Relaxed structures from a DFT study of interstitial Cr in GaN (P63mc)

They can include metastable forms and reference structures, such as a clean host or a free molecule. Learned potentials proposed many of the starting structures, and made any amorphous part.

A periodic cell (CrGa70N70, charge +2, atomic moments summing to 3.5 μB), relaxed in r2SCAN:
141
Lattice="9.5516 5.5146 -5.1844 3.1839 11.0292 5.1844 11.1435 -2.7573 5.1844" pbc="T T T"
Cr 9.593 5.546 -4.174
N 8.015 4.625 -3.269
N 11.147 4.577 -3.25
N 9.537 7.394 -3.244
Ga 6.37 3.677 -2.6
Ga 9.569 3.557 -2.51
Ga 7.871 6.515 -2.509
Ga 11.237 6.498 -2.497
N 6.375 3.679 -0.659
N 12.734 3.682 -0.651
N 9.553 3.671 -0.612
N 15.913 3.671 -0.639
N 7.957 6.438 -0.612
N 11.151 6.44 -0.601
N 14.331 6.435 -0.635
N 9.555 9.191 -0.645
N 12.738 9.191 -0.635
N 11.133 11.94 -0.642
N 1.529 0.883 -0.55
Ga 3.183 1.837 0.024
Ga 6.364 1.842 -0.002
Ga 9.538 1.82 0.008
Ga 12.731 1.844 -0.012
Ga 4.777 4.59 -0.003
Ga 7.952 4.592 0.012
Ga 11.153 4.591 0.017
Ga 14.322 4.603 0.005
Ga 17.484 4.603 0.005
Ga 6.345 7.351 0.006
Ga 9.551 7.368 0.019
Ga 12.758 7.366 0.033
Ga 15.919 7.357 0.009
Ga 7.961 10.106 -0.009
Ga 11.147 10.101 0.007
Ga 14.332 10.103 0.008
Ga 12.73 12.826 -0.002
N 4.776 -0.913 1.949
N 6.374 1.841 1.948
N 9.539 1.847 1.945
N 15.929 1.836 1.947
N 12.752 1.853 1.937
N 1.598 4.6 1.948
N 4.783 4.598 1.947
N 7.953 4.593 1.947
N 6.368 7.34 1.944
N 19.094 7.362 1.948
N 7.979 10.12 1.94
N 9.554 12.877 1.947
N 15.916 12.864 1.948
N 3.211 1.856 1.966
N 11.14 4.597 1.956
N 14.322 4.604 1.953
N 17.478 4.614 1.955
N 9.549 7.352 1.958
N 12.738 7.356 1.972
N 15.915 7.36 1.959
N 11.147 10.102 1.955
N 14.33 10.104 1.959
N 17.505 10.112 1.952
N 12.732 12.829 1.95
Ga 11.147 0.968 2.534
Ga 6.409 9.172 2.534
Ga 4.802 0.922 2.603
Ga 7.959 0.921 2.593
Ga 14.326 0.918 2.593
Ga 3.198 3.701 2.603
Ga 6.367 3.676 2.596
Ga 9.544 3.686 2.586
Ga 12.735 3.688 2.588
Ga 15.893 3.675 2.592
Ga 4.777 6.431 2.589
Ga 7.962 6.425 2.586
Ga 11.144 6.436 2.597
Ga 14.33 6.44 2.603
Ga 17.498 6.459 2.599
Ga 20.693 6.483 2.597
Ga 9.559 9.188 2.592
Ga 12.74 9.192 2.603
Ga 15.919 9.193 2.6
Ga 19.092 9.2 2.591
Ga 11.128 11.926 2.594
Ga 14.339 11.926 2.598
Ga 17.509 11.942 2.591
Ga 7.955 11.951 2.593
Ga 15.946 14.69 2.591
N 7.962 0.917 4.547
N 14.319 0.906 4.547
N 11.142 1.061 4.489
N 6.368 3.674 4.546
N 9.544 3.698 4.534
N 12.744 3.696 4.536
N 15.913 3.667 4.538
N 4.779 6.428 4.543
N 7.973 6.418 4.534
N 11.146 6.437 4.548
N 6.482 9.122 4.49
N 3.182 9.163 4.527
N 9.572 9.191 4.541
N 19.082 9.18 4.543
N 7.945 11.948 4.547
N 11.133 11.945 4.541
N 17.492 11.939 4.544
N 20.601 11.891 4.495
N 9.553 -1.844 4.557
N 14.333 6.439 4.559
N 17.509 6.428 4.551
N 12.743 9.195 4.56
N 15.915 9.19 4.557
N 14.321 11.949 4.551
Ga 11.095 -0.69 5.034
Ga 4.929 9.947 5.022
Ga 22.147 12.765 5.008
Ga 9.516 1.892 5.184
Ga 12.768 1.885 5.186
Ga 7.956 4.596 5.185
Ga 11.142 4.598 5.17
Ga 14.33 4.601 5.179
Ga 6.393 7.297 5.183
Ga 9.551 7.353 5.172
Ga 12.734 7.354 5.181
Ga 15.921 7.358 5.189
Ga 8.01 10.116 5.187
Ga 11.151 10.109 5.187
Ga 14.331 10.111 5.192
Ga 17.498 10.105 5.193
Ga 20.671 10.066 5.182
Ga 19.057 12.868 5.182
N 11.138 4.581 7.122
N 14.327 4.586 7.13
N 12.726 7.349 7.149
N 9.534 7.36 7.123
N 11.14 10.111 7.142
N 15.93 7.349 7.161
N 14.327 10.124 7.165
N 17.495 10.103 7.159
Ga 11.107 6.415 7.717
Ga 14.325 6.416 7.736
Ga 12.732 3.681 7.773
Ga 9.55 9.189 7.776
Ga 12.726 9.194 7.753
Ga 15.906 9.185 7.789

A periodic cell (CrGa70N70, atomic moments summing to 3.3 μB), relaxed in r2SCAN:
141
Lattice="9.5516 5.5146 -5.1844 3.1839 11.0292 5.1844 11.1435 -2.7573 5.1844" pbc="T T T"
N 7.959 4.589 -3.227
N 11.154 4.602 -3.245
N 9.536 7.344 -3.22
Ga 6.346 3.659 -2.643
Ga 9.575 3.669 -2.636
Ga 7.948 6.427 -2.58
Ga 11.125 6.43 -2.579
N 6.324 3.626 -0.71
N 9.619 3.634 -0.701
N 1.584 0.921 -0.636
N 12.735 3.672 -0.635
N 15.919 3.688 -0.617
N 7.925 6.411 -0.609
N 11.125 6.434 -0.625
N 14.312 6.427 -0.637
N 9.544 9.174 -0.626
N 12.732 9.187 -0.641
N 11.133 11.937 -0.64
Ga 7.995 4.447 -0.143
Ga 6.264 7.452 -0.132
Ga 3.175 1.83 0.006
Ga 6.351 1.815 -0.001
Ga 9.568 1.82 0.01
Ga 12.736 1.833 -0.005
Ga 4.755 4.582 -0.048
Ga 11.15 4.597 0.001
Ga 14.316 4.595 0.005
Ga 17.516 4.599 0.005
Ga 9.523 7.336 0.048
Ga 15.91 7.334 0.008
Ga 12.726 7.351 0.007
Ga 7.965 10.115 0.002
Ga 11.138 10.102 0.006
Ga 14.321 10.106 0.001
Ga 12.716 12.867 0.006
Cr 6.739 5.711 1.588
N 7.941 4.157 1.774
N 6.02 7.541 1.796
N 6.316 1.721 1.95
N 12.735 1.835 1.948
N 15.905 1.832 1.925
N 4.763 4.586 1.937
N 14.307 4.6 1.947
N 15.92 7.354 1.946
N 19.113 7.358 1.94
N 9.546 12.848 1.945
N 12.738 12.866 1.945
N 4.758 -0.96 1.959
N 3.164 1.827 1.958
N 9.585 1.783 1.956
N 1.573 4.585 1.958
N 11.139 4.6 1.955
N 17.505 4.598 1.958
N 12.781 7.36 1.957
N 9.721 7.456 1.993
N 7.962 10.108 1.956
N 11.174 10.147 1.955
N 14.327 10.109 1.95
N 17.498 10.101 1.963
N 15.904 12.86 1.966
Ga 15.895 3.668 2.546
Ga 4.73 0.864 2.599
Ga 7.968 0.905 2.588
Ga 11.159 0.898 2.599
Ga 14.321 0.916 2.583
Ga 6.337 3.503 2.642
Ga 9.558 3.63 2.573
Ga 3.166 3.666 2.589
Ga 12.726 3.668 2.592
Ga 11.224 6.435 2.617
Ga 14.348 6.431 2.599
Ga 20.683 6.421 2.605
Ga 4.623 6.491 2.641
Ga 17.517 6.456 2.552
Ga 6.336 9.223 2.578
Ga 12.743 9.195 2.599
Ga 15.91 9.19 2.594
Ga 19.082 9.188 2.599
Ga 9.594 9.266 2.617
Ga 7.949 11.947 2.593
Ga 14.322 11.939 2.595
Ga 17.512 11.948 2.582
Ga 11.152 11.969 2.599
Ga 15.905 14.688 2.601
Ga 8.258 6.607 2.888
N 7.959 0.921 4.545
N 14.307 0.907 4.537
N 9.546 3.68 4.532
N 12.711 3.669 4.544
N 15.859 3.664 4.482
N 17.509 6.506 4.488
N 3.187 9.188 4.545
N 6.369 9.185 4.535
N 15.915 9.199 4.542
N 19.1 9.192 4.547
N 7.942 11.93 4.544
N 14.333 11.937 4.542
N 17.51 11.946 4.537
N 9.552 -1.839 4.553
N 11.142 0.91 4.55
N 6.365 3.663 4.566
N 4.765 6.436 4.566
N 11.169 6.438 4.571
N 14.338 6.432 4.551
N 9.569 9.212 4.572
N 12.74 9.192 4.552
N 20.705 11.941 4.567
N 11.148 11.957 4.551
N 8.05 6.49 4.775
Ga 11.14 -0.922 5.197
Ga 9.555 1.842 5.175
Ga 12.724 1.834 5.19
Ga 7.964 4.59 5.199
Ga 11.13 4.597 5.192
Ga 14.299 4.592 5.182
Ga 6.362 7.362 5.204
Ga 12.758 7.358 5.202
Ga 15.913 7.374 5.193
Ga 4.782 10.112 5.176
Ga 7.955 10.099 5.194
Ga 11.161 10.127 5.203
Ga 14.331 10.11 5.189
Ga 17.508 10.112 5.179
Ga 20.69 10.099 5.187
Ga 19.099 12.865 5.165
Ga 22.293 12.869 5.189
Ga 9.645 7.409 5.3
N 11.103 4.6 7.142
N 14.211 4.608 7.133
N 12.731 7.36 7.15
N 15.892 7.403 7.14
N 11.149 10.1 7.15
N 14.325 10.107 7.139
N 17.508 10.112 7.132
N 9.581 7.369 7.222
Ga 12.671 3.665 7.781
Ga 11.161 6.426 7.808
Ga 14.321 6.447 7.773
Ga 9.554 9.209 7.808
Ga 12.739 9.192 7.786
Ga 15.911 9.212 7.782

A periodic cell (CrGa70N70, charge +1, atomic moments summing to 4.1 μB), relaxed in r2SCAN:
141
Lattice="9.5516 5.5146 -5.1844 3.1839 11.0292 5.1844 11.1435 -2.7573 5.1844" pbc="T T T"
Cr 9.557 5.524 -3.902
N 11.213 4.55 -3.211
N 7.889 4.553 -3.215
N 9.548 7.438 -3.211
Ga 6.319 3.648 -2.578
Ga 9.55 3.542 -2.501
Ga 7.841 6.501 -2.5
Ga 11.264 6.503 -2.494
N 1.606 0.927 -0.661
N 6.357 3.67 -0.633
N 9.551 3.663 -0.598
N 12.744 3.673 -0.637
N 15.919 3.672 -0.64
N 7.947 6.439 -0.598
N 11.159 6.442 -0.593
N 14.332 6.433 -0.636
N 9.553 9.199 -0.637
N 12.738 9.194 -0.636
N 11.14 11.949 -0.64
Ga 3.197 1.846 -0.002
Ga 6.369 1.834 0.007
Ga 9.547 1.813 0.017
Ga 12.736 1.836 -0.006
Ga 4.772 4.599 0.007
Ga 7.945 4.587 0.009
Ga 11.156 4.588 0.009
Ga 14.329 4.598 0.005
Ga 17.501 4.601 -0.004
Ga 6.343 7.362 0.017
Ga 9.551 7.368 0.009
Ga 12.76 7.367 0.03
Ga 15.921 7.357 0.003
Ga 7.958 10.112 -0.006
Ga 11.146 10.111 0.005
Ga 14.332 10.11 0.003
Ga 12.735 12.856 -0.004
N 12.738 1.845 1.942
N 15.9 1.836 1.95
N 17.466 4.618 1.949
N 19.095 7.367 1.945
N 7.966 10.11 1.942
N 17.509 10.11 1.947
N 12.732 12.818 1.949
N 9.54 12.852 1.949
N 15.927 12.854 1.945
N 4.797 -0.918 1.952
N 6.38 1.84 1.955
N 9.546 1.839 1.955
N 3.229 1.864 1.952
N 1.603 4.615 1.952
N 4.782 4.606 1.955
N 7.954 4.593 1.951
N 11.14 4.595 1.953
N 14.318 4.601 1.953
N 6.364 7.349 1.955
N 9.549 7.351 1.953
N 12.739 7.356 1.969
N 15.914 7.359 1.952
N 11.143 10.1 1.953
N 14.329 10.103 1.952
Ga 4.805 0.917 2.598
Ga 7.963 0.917 2.594
Ga 11.146 0.94 2.558
Ga 14.315 0.916 2.591
Ga 3.196 3.704 2.599
Ga 6.366 3.676 2.596
Ga 9.546 3.68 2.584
Ga 12.731 3.68 2.587
Ga 15.89 3.672 2.593
Ga 4.774 6.439 2.594
Ga 7.959 6.428 2.584
Ga 11.143 6.434 2.589
Ga 14.329 6.436 2.596
Ga 17.502 6.458 2.591
Ga 20.697 6.493 2.603
Ga 6.386 9.184 2.559
Ga 9.552 9.187 2.587
Ga 12.738 9.193 2.596
Ga 15.92 9.192 2.59
Ga 19.099 9.2 2.584
Ga 7.95 11.94 2.591
Ga 11.124 11.927 2.593
Ga 14.343 11.929 2.59
Ga 17.516 11.941 2.584
Ga 15.97 14.679 2.602
N 9.542 -1.831 4.523
N 7.961 0.92 4.546
N 14.325 0.922 4.545
N 11.147 0.997 4.511
N 6.368 3.676 4.545
N 9.548 3.687 4.534
N 12.739 3.689 4.536
N 15.916 3.674 4.542
N 4.778 6.433 4.546
N 7.967 6.425 4.534
N 11.144 6.434 4.54
N 14.33 6.435 4.547
N 17.511 6.433 4.543
N 3.185 9.178 4.524
N 6.435 9.155 4.511
N 9.564 9.188 4.536
N 12.738 9.192 4.547
N 15.92 9.191 4.543
N 19.095 9.183 4.534
N 7.962 11.944 4.545
N 11.14 11.946 4.542
N 14.327 11.948 4.543
N 17.501 11.944 4.534
N 20.63 11.91 4.506
Ga 11.145 -0.794 5.065
Ga 4.883 10.05 5.067
Ga 22.182 12.807 5.065
Ga 9.535 1.865 5.18
Ga 12.753 1.868 5.186
Ga 7.959 4.596 5.181
Ga 11.142 4.596 5.171
Ga 14.326 4.6 5.179
Ga 6.382 7.325 5.18
Ga 9.552 7.352 5.171
Ga 12.733 7.352 5.173
Ga 15.918 7.355 5.175
Ga 7.994 10.111 5.186
Ga 11.146 10.108 5.178
Ga 14.329 10.108 5.175
Ga 17.511 10.11 5.174
Ga 20.679 10.084 5.185
Ga 19.073 12.867 5.185
N 11.142 4.589 7.121
N 14.33 4.596 7.129
N 12.728 7.349 7.132
N 9.545 7.356 7.121
N 15.926 7.351 7.134
N 11.145 10.113 7.128
N 14.329 10.118 7.134
N 17.515 10.113 7.125
Ga 11.123 6.423 7.735
Ga 14.327 6.431 7.746
Ga 12.732 9.194 7.745
Ga 15.927 9.196 7.746
Ga 12.737 3.693 7.776
Ga 9.566 9.186 7.776

A periodic cell (CrGa70N70, charge +3, atomic moments summing to 2.7 μB), relaxed in r2SCAN:
141
Lattice="9.5516 5.5146 -5.1844 3.1839 11.0292 5.1844 11.1435 -2.7573 5.1844" pbc="T T T"
Cr 9.552 5.515 -4.321
N 8.027 4.636 -3.307
N 11.077 4.639 -3.306
N 9.555 7.276 -3.306
Ga 6.354 3.671 -2.609
Ga 9.553 3.568 -2.517
Ga 7.866 6.492 -2.517
Ga 11.242 6.492 -2.511
N 6.382 3.686 -0.672
N 12.727 3.693 -0.673
N 9.562 9.177 -0.672
N 1.536 0.887 -0.571
N 9.555 3.679 -0.624
N 15.93 3.673 -0.643
N 7.963 6.437 -0.624
N 11.156 6.441 -0.616
N 14.336 6.439 -0.642
N 12.744 9.197 -0.642
N 11.146 11.96 -0.643
Ga 3.198 1.848 0.017
Ga 6.371 1.847 -0.01
Ga 9.539 1.826 -0.001
Ga 12.724 1.85 -0.022
Ga 4.783 4.598 -0.01
Ga 7.957 4.596 0.009
Ga 11.152 4.599 0.016
Ga 14.327 4.608 -0.009
Ga 17.501 4.603 0.017
Ga 6.349 7.351 -0.001
Ga 9.558 7.361 0.015
Ga 12.762 7.369 0.023
Ga 15.923 7.359 0.002
Ga 7.963 10.097 -0.022
Ga 11.153 10.106 -0.01
Ga 14.334 10.112 0.002
Ga 12.736 12.856 0.016
N 4.768 -0.906 1.942
N 6.376 1.847 1.94
N 15.931 1.844 1.937
N 9.538 1.853 1.937
N 12.759 1.863 1.926
N 1.598 4.586 1.941
N 4.786 4.603 1.94
N 7.959 4.597 1.942
N 14.325 4.609 1.939
N 6.373 7.337 1.937
N 19.104 7.333 1.938
N 7.991 10.121 1.926
N 11.152 10.104 1.939
N 17.505 10.108 1.949
N 9.561 12.877 1.936
N 15.9 12.881 1.939
N 3.213 1.857 1.956
N 11.146 4.602 1.953
N 17.483 4.609 1.958
N 9.557 7.355 1.953
N 12.743 7.359 1.964
N 15.918 7.359 1.952
N 14.331 10.108 1.952
N 12.731 12.838 1.957
Ga 11.15 0.983 2.515
Ga 6.425 9.168 2.514
Ga 4.806 0.931 2.597
Ga 7.961 0.928 2.59
Ga 14.328 0.922 2.584
Ga 3.207 3.7 2.597
Ga 6.373 3.682 2.593
Ga 9.548 3.69 2.582
Ga 12.743 3.695 2.586
Ga 15.888 3.681 2.594
Ga 4.782 6.434 2.59
Ga 7.968 6.427 2.581
Ga 11.151 6.44 2.595
Ga 14.331 6.441 2.602
Ga 17.495 6.453 2.598
Ga 20.7 6.451 2.575
Ga 9.57 9.191 2.586
Ga 12.742 9.194 2.601
Ga 15.916 9.191 2.597
Ga 19.095 9.186 2.579
Ga 11.13 11.922 2.594
Ga 14.333 11.928 2.598
Ga 17.501 11.946 2.579
Ga 7.961 11.951 2.583
Ga 15.935 14.704 2.575
N 7.972 0.91 4.544
N 14.326 0.91 4.537
N 11.154 1.088 4.474
N 6.37 3.678 4.542
N 9.546 3.699 4.529
N 12.756 3.709 4.537
N 15.911 3.674 4.541
N 7.976 6.418 4.529
N 11.152 6.44 4.549
N 17.507 6.428 4.549
N 4.773 6.45 4.544
N 6.518 9.117 4.474
N 9.589 9.194 4.537
N 19.08 9.167 4.53
N 11.136 11.945 4.541
N 14.319 11.95 4.549
N 17.478 11.94 4.53
N 20.549 11.865 4.471
N 7.95 11.953 4.537
N 9.615 -1.872 4.618
N 14.335 6.445 4.561
N 12.748 9.194 4.56
N 15.916 9.19 4.556
N 3.185 9.265 4.618
Ga 11.15 -0.654 5.003
Ga 5.007 9.985 5.001
Ga 22.058 12.737 5.002
Ga 9.518 1.894 5.176
Ga 12.785 1.9 5.179
Ga 7.959 4.597 5.181
Ga 11.145 4.598 5.16
Ga 14.336 4.617 5.193
Ga 6.397 7.298 5.176
Ga 9.552 7.356 5.16
Ga 12.739 7.357 5.185
Ga 15.922 7.359 5.187
Ga 20.662 10.045 5.174
Ga 8.036 10.125 5.179
Ga 11.164 10.11 5.194
Ga 14.332 10.113 5.186
Ga 17.502 10.106 5.178
Ga 19.029 12.873 5.174
N 11.137 4.571 7.112
N 9.524 7.363 7.112
N 17.506 10.109 7.147
N 14.328 4.604 7.159
N 12.723 7.348 7.171
N 15.934 7.348 7.171
N 11.149 10.11 7.16
N 14.328 10.128 7.171
Ga 11.089 6.405 7.693
Ga 12.729 3.679 7.773
Ga 14.327 6.438 7.761
Ga 9.548 9.188 7.773
Ga 12.736 9.193 7.762
Ga 15.919 9.194 7.757

A periodic cell (CrGa36N36, charge +3, net moment 3 μB), relaxed in HSE06:
73
Lattice="9.5516 0 0 4.7758 8.2719 0 0 0 10.3689" pbc="T T T"
Ga 3.188 1.853 0.036
Ga 6.354 1.853 0.036
Ga 4.771 4.595 0.036
Ga 7.94 4.596 0.012
Ga 11.152 4.596 0.01
Ga 9.547 7.378 0.009
Cr 9.542 0.003 0.921
N 9.547 1.759 1.904
N 6.288 7.406 1.904
N 12.801 7.403 1.898
N 3.191 1.854 1.977
N 6.344 1.854 1.977
N 4.768 4.584 1.977
N 7.947 4.599 1.954
N 11.139 4.598 1.953
N 9.543 7.364 1.953
Ga 4.767 0.933 2.628
Ga 3.181 3.679 2.628
Ga 6.354 3.68 2.629
Ga 9.543 3.693 2.599
Ga 7.961 6.434 2.599
Ga 11.123 6.433 2.599
Ga 1.676 0.98 2.708
Ga 7.859 0.98 2.709
Ga 4.768 6.333 2.709
N 9.547 3.671 4.528
N 7.942 6.451 4.528
N 11.152 6.451 4.528
N 1.592 0.932 4.605
N 4.772 0.94 4.566
N 7.951 0.932 4.605
N 3.188 3.682 4.567
N 6.355 3.682 4.567
N 4.772 6.438 4.605
Ga 3.194 1.857 5.236
Ga 6.349 1.857 5.238
Ga 9.547 1.855 5.221
Ga 4.771 4.588 5.237
Ga 7.947 4.601 5.163
Ga 11.147 4.6 5.163
Ga 6.369 7.36 5.221
Ga 9.546 7.373 5.162
Ga 12.725 7.36 5.22
N 7.938 4.594 7.106
N 11.147 4.593 7.106
N 9.542 7.373 7.105
N 3.169 1.84 7.189
N 6.365 1.841 7.191
N 9.542 1.849 7.183
N 4.767 4.608 7.191
N 6.363 7.356 7.183
N 12.722 7.356 7.183
Ga 9.543 3.723 7.7
Ga 7.986 6.419 7.699
Ga 11.099 6.419 7.698
Ga 1.581 0.924 7.78
Ga 4.767 0.921 7.792
Ga 7.954 0.924 7.78
Ga 3.172 3.684 7.792
Ga 6.362 3.684 7.793
Ga 4.767 6.444 7.78
N 9.545 3.808 9.662
N 8.06 6.38 9.661
N 11.033 6.381 9.659
N 1.529 0.894 9.822
N 4.772 0.928 9.752
N 8.015 0.892 9.824
N 3.179 3.686 9.752
N 6.364 3.686 9.753
N 4.77 6.514 9.825
Ga 9.548 2.082 10.203
Ga 6.568 7.247 10.2
Ga 12.525 7.244 10.195

A periodic cell (CrGa36N36, charge +2, net moment 4 μB), relaxed in HSE06:
73
Lattice="9.5516 0 0 4.7758 8.2719 0 0 0 10.3689" pbc="T T T"
Ga 3.168 1.823 0.023
Ga 6.35 1.834 0.008
Ga 4.77 4.562 0.002
Ga 7.953 4.591 0.003
Ga 11.163 4.597 0.003
Ga 9.564 7.364 0.003
Cr 0.048 0.031 1.024
N 9.544 1.88 1.947
N 7.963 4.603 1.946
N 11.162 4.615 1.948
N 6.377 7.337 1.941
N 9.574 7.358 1.949
N 12.81 7.392 1.924
N 3.202 1.846 1.967
N 6.352 1.849 1.957
N 4.78 4.57 1.952
Ga 4.78 0.923 2.611
Ga 3.19 3.676 2.608
Ga 6.374 3.678 2.602
Ga 9.561 3.719 2.604
Ga 7.989 6.429 2.599
Ga 11.165 6.447 2.588
Ga 1.682 0.98 2.701
Ga 7.884 1 2.693
Ga 4.802 6.322 2.691
N 6.373 3.676 4.544
N 9.563 3.684 4.543
N 7.968 6.443 4.538
N 11.168 6.448 4.525
N 1.599 0.924 4.598
N 4.779 0.93 4.553
N 7.963 0.933 4.594
N 3.194 3.67 4.551
N 4.789 6.424 4.593
Ga 3.199 1.846 5.227
Ga 6.356 1.852 5.216
Ga 9.559 1.859 5.211
Ga 4.783 4.571 5.211
Ga 7.96 4.598 5.165
Ga 11.162 4.604 5.165
Ga 6.386 7.35 5.208
Ga 9.566 7.363 5.165
Ga 12.743 7.356 5.2
N 7.945 4.584 7.107
N 11.157 4.589 7.109
N 9.555 7.359 7.108
N 3.164 1.82 7.178
N 6.357 1.833 7.159
N 9.549 1.841 7.168
N 4.771 4.569 7.152
N 6.371 7.342 7.165
N 12.735 7.347 7.153
Ga 9.552 3.71 7.705
Ga 4.773 6.405 7.742
Ga 7.991 6.412 7.707
Ga 11.123 6.418 7.713
Ga 1.573 0.904 7.792
Ga 4.768 0.911 7.784
Ga 7.948 0.918 7.757
Ga 3.176 3.664 7.783
Ga 6.368 3.669 7.781
N 4.76 0.916 9.74
N 7.968 0.914 9.745
N 3.173 3.654 9.739
N 6.376 3.669 9.738
N 9.557 3.791 9.662
N 4.777 6.409 9.718
N 8.056 6.383 9.664
N 11.084 6.396 9.672
N 1.521 0.873 9.825
Ga 9.508 2.052 10.218
Ga 6.512 7.197 10.207
Ga 12.616 7.263 10.197

A periodic cell (CrGa36N36, charge +1, net moment 5 μB), relaxed in HSE06:
73
Lattice="9.5516 0 0 4.7758 8.2719 0 0 0 10.3689" pbc="T T T"
Ga 7.962 4.595 0
Cr 0.01 0.007 1.261
N 3.212 1.851 1.946
N 6.342 1.851 1.947
N 4.778 4.56 1.946
N 7.963 4.594 1.947
N 11.145 4.593 1.945
N 9.554 7.35 1.946
N 9.548 1.908 1.969
N 6.427 7.308 1.97
N 12.682 7.315 1.968
Ga 4.778 0.911 2.594
Ga 3.181 3.677 2.593
Ga 6.376 3.678 2.594
Ga 9.554 3.707 2.603
Ga 7.989 6.416 2.603
Ga 11.12 6.416 2.601
Ga 1.703 0.979 2.689
Ga 7.854 0.979 2.687
Ga 4.778 6.307 2.686
N 4.783 0.923 4.541
N 3.193 3.677 4.541
N 6.373 3.677 4.542
N 9.559 3.685 4.546
N 7.973 6.432 4.547
N 11.145 6.433 4.545
N 1.61 0.927 4.591
N 7.954 0.927 4.59
N 4.783 6.422 4.589
Ga 3.211 1.852 5.208
Ga 6.355 1.852 5.208
Ga 9.558 1.855 5.188
Ga 4.782 4.575 5.208
Ga 7.963 4.595 5.178
Ga 11.155 4.596 5.177
Ga 6.386 7.347 5.188
Ga 12.73 7.347 5.188
Ga 9.559 7.359 5.178
N 3.195 1.841 7.144
N 6.36 1.841 7.146
N 9.553 1.841 7.136
N 4.778 4.582 7.146
N 7.952 4.588 7.12
N 11.155 4.588 7.12
N 6.374 7.347 7.136
N 12.732 7.347 7.136
N 9.553 7.361 7.121
Ga 1.6 0.921 7.744
Ga 7.955 0.92 7.745
Ga 9.553 3.694 7.729
Ga 4.777 6.424 7.745
Ga 7.978 6.422 7.73
Ga 11.129 6.422 7.731
Ga 4.777 0.916 7.783
Ga 3.185 3.674 7.782
Ga 6.37 3.675 7.783
N 1.606 0.925 9.702
N 4.782 0.919 9.735
N 7.958 0.925 9.704
N 3.189 3.679 9.734
N 6.376 3.679 9.735
N 9.558 3.74 9.681
N 4.782 6.426 9.705
N 8.018 6.405 9.681
N 11.099 6.406 9.683
Ga 9.557 1.957 10.241
Ga 6.473 7.296 10.242
Ga 12.643 7.297 10.245
Ga 3.191 1.84 10.361
Ga 6.371 1.841 10.362
Ga 4.782 4.594 10.362
Ga 11.155 4.595 10.367
Ga 9.558 7.359 10.367

A periodic cell (CrGa36N36, net moment 4 μB), relaxed in HSE06:
73
Lattice="9.5516 0 0 4.7758 8.2719 0 0 0 10.3689" pbc="T T T"
Ga 6.348 1.839 0.008
Ga 3.18 1.863 0.003
Ga 9.547 1.856 0.012
Ga 11.144 4.612 0.002
Ga 9.498 7.342 0.042
Ga 12.708 7.368 0.006
Cr 6.732 5.725 1.546
N 7.946 4.202 1.753
N 6.049 7.55 1.777
N 4.772 4.612 1.948
N 6.331 1.787 1.952
N 3.176 1.851 1.956
N 9.55 1.851 1.952
N 11.132 4.614 1.955
N 9.616 7.411 1.998
N 12.666 7.374 1.951
Ga 1.567 0.948 2.575
Ga 4.766 0.944 2.616
Ga 7.957 0.936 2.573
Ga 6.362 3.55 2.649
Ga 3.17 3.69 2.576
Ga 9.543 3.668 2.569
Ga 11.146 6.445 2.615
Ga 4.658 6.518 2.646
Ga 8.18 6.581 2.924
N 1.605 0.94 4.538
N 7.962 0.942 4.532
N 3.19 3.702 4.528
N 9.554 3.712 4.534
N 4.789 0.95 4.569
N 6.382 3.692 4.575
N 4.779 6.471 4.573
N 11.157 6.463 4.567
N 8.047 6.512 4.804
Ga 9.553 1.863 5.149
Ga 3.193 1.866 5.179
Ga 6.382 1.852 5.204
Ga 4.776 4.619 5.168
Ga 7.975 4.616 5.214
Ga 11.152 4.623 5.176
Ga 6.37 7.393 5.219
Ga 12.737 7.39 5.204
Ga 9.639 7.426 5.312
N 6.361 1.834 7.14
N 9.537 1.849 7.094
N 3.191 1.861 7.125
N 4.76 4.609 7.109
N 11.15 4.622 7.122
N 12.712 7.378 7.142
N 7.954 4.595 7.159
N 6.348 7.378 7.163
N 9.568 7.383 7.229
Ga 1.584 0.966 7.732
Ga 6.341 3.674 7.736
Ga 9.573 3.676 7.726
Ga 4.745 6.444 7.741
Ga 4.768 0.945 7.82
Ga 7.959 0.939 7.786
Ga 3.176 3.693 7.767
Ga 7.95 6.448 7.774
Ga 11.145 6.444 7.819
N 7.954 0.937 9.737
N 1.589 1.01 9.661
N 6.321 3.647 9.663
N 3.175 3.693 9.719
N 9.615 3.656 9.654
N 4.714 6.442 9.671
N 7.909 6.422 9.741
N 4.753 0.915 9.761
N 11.112 6.448 9.76
Ga 8 4.465 10.206
Ga 6.266 7.479 10.219
Ga 4.755 4.604 10.325
